Relaxed structures: Hf12NiPd11Ga12

A second Ni atom was put on Pd sites at different distances from the first, in Ni-doped HfPdGa. All runs used one cell of 36 atoms, in which the atoms and the lattice relaxed.

Hf12NiPd11Ga12 (P3), relaxed in r2SCAN:
{"group": "P3", "cell": {"a": 7.13, "c": 13.808}, "sites": [["Ga", "3d", 0.0566, 0.3815, 0.2509], ["Ga", "3d", 0.0639, 0.3967, 0.75], ["Ga", "3d", 0.0682, 0.4033, 0.4969], ["Ga", "3d", 0.0686, 0.4033, 0.0036], ["Hf", "3d", 0.306, 0.2529, 0.127], ["Hf", "3d", 0.3122, 0.2565, 0.6236], ["Hf", "3d", 0.3471, 0.2761, 0.3725], ["Hf", "3d", 0.3552, 0.2786, 0.8761], ["Ni", "1a", 0, 0, 0.266], ["Pd", "1a", 0, 0, 0.4825], ["Pd", "1a", 0, 0, 0.7662], ["Pd", "1a", 0, 0, 0.9838], ["Pd", "1b", "1/3", "2/3", 0.1347], ["Pd", "1b", "1/3", "2/3", 0.366], ["Pd", "1b", "1/3", "2/3", 0.6255], ["Pd", "1b", "1/3", "2/3", 0.8747], ["Pd", "1c", "2/3", "1/3", 0.0171], ["Pd", "1c", "2/3", "1/3", 0.2353], ["Pd", "1c", "2/3", "1/3", 0.513], ["Pd", "1c", "2/3", "1/3", 0.7342]]}

Hf12NiPd11Ga12 (P3), relaxed in PBEsol:
{"group": "P3", "cell": {"a": 7.097, "c": 13.696}, "sites": [["Ga", "3d", 0.0569, 0.3823, 0.2508], ["Ga", "3d", 0.0638, 0.3966, 0.75], ["Ga", "3d", 0.0671, 0.4022, 0.497], ["Ga", "3d", 0.0675, 0.4022, 0.0033], ["Hf", "3d", 0.3052, 0.2528, 0.127], ["Hf", "3d", 0.3112, 0.2563, 0.6237], ["Hf", "3d", 0.3482, 0.2767, 0.3725], ["Hf", "3d", 0.3564, 0.2793, 0.876], ["Ni", "1a", 0, 0, 0.2664], ["Pd", "1a", 0, 0, 0.4824], ["Pd", "1a", 0, 0, 0.7666], ["Pd", "1a", 0, 0, 0.9836], ["Pd", "1b", "1/3", "2/3", 0.1338], ["Pd", "1b", "1/3", "2/3", 0.3668], ["Pd", "1b", "1/3", "2/3", 0.6252], ["Pd", "1b", "1/3", "2/3", 0.875], ["Pd", "1c", "2/3", "1/3", 0.0176], ["Pd", "1c", "2/3", "1/3", 0.2348], ["Pd", "1c", "2/3", "1/3", 0.5134], ["Pd", "1c", "2/3", "1/3", 0.7337]]}

Hf12NiPd11Ga12 (P3), relaxed in r2SCAN+rVV10:
{"group": "P3", "cell": {"a": 7.107, "c": 13.751}, "sites": [["Ga", "3d", 0.0566, 0.3816, 0.2509], ["Ga", "3d", 0.0638, 0.3966, 0.7499], ["Ga", "3d", 0.0682, 0.4033, 0.497], ["Ga", "3d", 0.0686, 0.4033, 0.0035], ["Hf", "3d", 0.3059, 0.2529, 0.1269], ["Hf", "3d", 0.3119, 0.2564, 0.6236], ["Hf", "3d", 0.3474, 0.2763, 0.3725], ["Hf", "3d", 0.3555, 0.2787, 0.876], ["Ni", "1a", 0, 0, 0.266], ["Pd", "1a", 0, 0, 0.4825], ["Pd", "1a", 0, 0, 0.7663], ["Pd", "1a", 0, 0, 0.9837], ["Pd", "1b", "1/3", "2/3", 0.1346], ["Pd", "1b", "1/3", "2/3", 0.3661], ["Pd", "1b", "1/3", "2/3", 0.6257], ["Pd", "1b", "1/3", "2/3", 0.8746], ["Pd", "1c", "2/3", "1/3", 0.0173], ["Pd", "1c", "2/3", "1/3", 0.2351], ["Pd", "1c", "2/3", "1/3", 0.5131], ["Pd", "1c", "2/3", "1/3", 0.734]]}

Hf6NiPd5Ga6 (P-6), close pair, relaxed in r2SCAN:
{"group": "P-6", "cell": {"a": 7.104, "c": 13.779}, "sites": [["Ga", "6l", 0.0008, 0.2656, 0.3717], ["Ga", "6l", 0.2784, 0.0052, 0.1214], ["Hf", "3j", 0.004, 0.6038, 0], ["Hf", "3k", 0.0221, 0.611, 0.5], ["Hf", "6l", 0.4153, 0.3886, 0.2464], ["Ni", "2i", "2/3", "1/3", 0.1075], ["Pd", "1a", 0, 0, 0], ["Pd", "1b", 0, 0, 0.5], ["Pd", "2g", 0, 0, 0.242], ["Pd", "2h", "1/3", "2/3", 0.1364], ["Pd", "2h", "1/3", "2/3", 0.3579], ["Pd", "2i", "2/3", "1/3", 0.391]]}

Hf6NiPd5Ga6 (P-6), close pair, relaxed in PBEsol:
{"group": "P-6", "cell": {"a": 7.074, "c": 13.662}, "sites": [["Ga", "6l", 0.0007, 0.2664, 0.372], ["Ga", "6l", 0.2783, 0.0048, 0.1217], ["Hf", "3j", 0.0046, 0.6043, 0], ["Hf", "3k", 0.0233, 0.6118, 0.5], ["Hf", "6l", 0.4151, 0.3878, 0.2466], ["Ni", "2i", "2/3", "1/3", 0.1076], ["Pd", "1a", 0, 0, 0], ["Pd", "1b", 0, 0, 0.5], ["Pd", "2g", 0, 0, 0.2427], ["Pd", "2h", "1/3", "2/3", 0.1365], ["Pd", "2h", "1/3", "2/3", 0.3574], ["Pd", "2i", "2/3", "1/3", 0.3912]]}

Hf6NiPd5Ga6 (P-6), close pair, relaxed in r2SCAN+rVV10:
{"group": "P-6", "cell": {"a": 7.082, "c": 13.723}, "sites": [["Ga", "6l", 0.0008, 0.2656, 0.3717], ["Ga", "6l", 0.2784, 0.0052, 0.1214], ["Hf", "3j", 0.0043, 0.604, 0], ["Hf", "3k", 0.0224, 0.6111, 0.5], ["Hf", "6l", 0.4153, 0.3884, 0.2465], ["Ni", "2i", "2/3", "1/3", 0.1075], ["Pd", "1a", 0, 0, 0], ["Pd", "1b", 0, 0, 0.5], ["Pd", "2g", 0, 0, 0.2421], ["Pd", "2h", "1/3", "2/3", 0.1364], ["Pd", "2h", "1/3", "2/3", 0.3577], ["Pd", "2i", "2/3", "1/3", 0.3911]]}

Hf6NiPd5Ga6 (P-6), middle pair, relaxed in r2SCAN:
{"group": "P-6", "cell": {"a": 7.105, "c": 13.78}, "sites": [["Ga", "6l", 0.0016, 0.266, 0.3722], ["Ga", "6l", 0.2789, 0.0062, 0.1227], ["Hf", "3j", 0.4185, 0.3857, 0], ["Hf", "3k", 0.411, 0.3905, 0.5], ["Hf", "6l", 0.0134, 0.6073, 0.2463], ["Ni", "2i", "2/3", "1/3", 0.1405], ["Pd", "1a", 0, 0, 0], ["Pd", "1b", 0, 0, 0.5], ["Pd", "2g", 0, 0, 0.2423], ["Pd", "2h", "1/3", "2/3", 0.109], ["Pd", "2h", "1/3", "2/3", 0.3877], ["Pd", "2i", "2/3", "1/3", 0.3576]]}

Hf6NiPd5Ga6 (P-6), middle pair, relaxed in PBEsol:
{"group": "P-6", "cell": {"a": 7.076, "c": 13.661}, "sites": [["Ga", "6l", 0.0016, 0.2669, 0.3724], ["Ga", "6l", 0.2788, 0.0058, 0.1228], ["Hf", "3j", 0.4183, 0.3851, 0], ["Hf", "3k", 0.411, 0.3897, 0.5], ["Hf", "6l", 0.0144, 0.6082, 0.2464], ["Ni", "2i", "2/3", "1/3", 0.1406], ["Pd", "1a", 0, 0, 0], ["Pd", "1b", 0, 0, 0.5], ["Pd", "2g", 0, 0, 0.2428], ["Pd", "2h", "1/3", "2/3", 0.1086], ["Pd", "2h", "1/3", "2/3", 0.3881], ["Pd", "2i", "2/3", "1/3", 0.3575]]}

Hf6NiPd5Ga6 (P-6), middle pair, relaxed in r2SCAN+rVV10:
{"group": "P-6", "cell": {"a": 7.083, "c": 13.722}, "sites": [["Ga", "6l", 0.0016, 0.2661, 0.3723], ["Ga", "6l", 0.2788, 0.0062, 0.1228], ["Hf", "3j", 0.4185, 0.3856, 0], ["Hf", "3k", 0.4112, 0.3903, 0.5], ["Hf", "6l", 0.0139, 0.6076, 0.2464], ["Ni", "2i", "2/3", "1/3", 0.1406], ["Pd", "1a", 0, 0, 0], ["Pd", "1b", 0, 0, 0.5], ["Pd", "2g", 0, 0, 0.2425], ["Pd", "2h", "1/3", "2/3", 0.1088], ["Pd", "2h", "1/3", "2/3", 0.388], ["Pd", "2i", "2/3", "1/3", 0.3574]]}

Hf6NiPd5Ga6 (P3), far pair, relaxed in r2SCAN:
{"group": "P3", "cell": {"a": 7.097, "c": 13.812}, "sites": [["Ga", "3d", 0.0005, 0.2594, 0.4911], ["Ga", "3d", 0.0015, 0.2623, 0.0054], ["Ga", "3d", 0.2675, 0.0007, 0.7481], ["Ga", "3d", 0.2799, 0.0084, 0.257], ["Hf", "3d", 0.0128, 0.6177, 0.3724], ["Hf", "3d", 0.0218, 0.6106, 0.876], ["Hf", "3d", 0.4117, 0.391, 0.6216], ["Hf", "3d", 0.4167, 0.3891, 0.1291], ["Ni", "1a", 0, 0, 0.3657], ["Ni", "1c", "2/3", "1/3", 0.2663], ["Pd", "1a", 0, 0, 0.1382], ["Pd", "1a", 0, 0, 0.6219], ["Pd", "1a", 0, 0, 0.875], ["Pd", "1b", "1/3", "2/3", 0.0178], ["Pd", "1b", "1/3", "2/3", 0.2373], ["Pd", "1b", "1/3", "2/3", 0.5105], ["Pd", "1b", "1/3", "2/3", 0.7338], ["Pd", "1c", "2/3", "1/3", 0.4817], ["Pd", "1c", "2/3", "1/3", 0.7655], ["Pd", "1c", "2/3", "1/3", 0.9844]]}

Hf6NiPd5Ga6 (P3), far pair, relaxed in PBEsol:
{"group": "P3", "cell": {"a": 7.067, "c": 13.692}, "sites": [["Ga", "3d", 0.0006, 0.2607, 0.4916], ["Ga", "3d", 0.0015, 0.2636, 0.0049], ["Ga", "3d", 0.2682, 0.0007, 0.7482], ["Ga", "3d", 0.2794, 0.008, 0.2566], ["Hf", "3d", 0.0138, 0.618, 0.3724], ["Hf", "3d", 0.023, 0.6115, 0.876], ["Hf", "3d", 0.4117, 0.39, 0.6218], ["Hf", "3d", 0.4165, 0.3882, 0.129], ["Ni", "1a", 0, 0, 0.3665], ["Ni", "1c", "2/3", "1/3", 0.2667], ["Pd", "1a", 0, 0, 0.1371], ["Pd", "1a", 0, 0, 0.6221], ["Pd", "1a", 0, 0, 0.875], ["Pd", "1b", "1/3", "2/3", 0.0183], ["Pd", "1b", "1/3", "2/3", 0.2367], ["Pd", "1b", "1/3", "2/3", 0.511], ["Pd", "1b", "1/3", "2/3", 0.7333], ["Pd", "1c", "2/3", "1/3", 0.4816], ["Pd", "1c", "2/3", "1/3", 0.7659], ["Pd", "1c", "2/3", "1/3", 0.9842]]}

Hf6NiPd5Ga6 (P3), far pair, relaxed in r2SCAN+rVV10:
{"group": "P3", "cell": {"a": 7.074, "c": 13.755}, "sites": [["Ga", "3d", 0.0005, 0.2593, 0.4912], ["Ga", "3d", 0.0015, 0.2623, 0.0053], ["Ga", "3d", 0.2677, 0.0007, 0.7481], ["Ga", "3d", 0.28, 0.0084, 0.2569], ["Hf", "3d", 0.0131, 0.6177, 0.3724], ["Hf", "3d", 0.0222, 0.6107, 0.876], ["Hf", "3d", 0.4118, 0.3908, 0.6216], ["Hf", "3d", 0.4166, 0.3888, 0.129], ["Ni", "1a", 0, 0, 0.3656], ["Ni", "1c", "2/3", "1/3", 0.2664], ["Pd", "1a", 0, 0, 0.1382], ["Pd", "1a", 0, 0, 0.6222], ["Pd", "1a", 0, 0, 0.8749], ["Pd", "1b", "1/3", "2/3", 0.018], ["Pd", "1b", "1/3", "2/3", 0.2371], ["Pd", "1b", "1/3", "2/3", 0.5106], ["Pd", "1b", "1/3", "2/3", 0.7336], ["Pd", "1c", "2/3", "1/3", 0.4817], ["Pd", "1c", "2/3", "1/3", 0.7656], ["Pd", "1c", "2/3", "1/3", 0.9843]]}
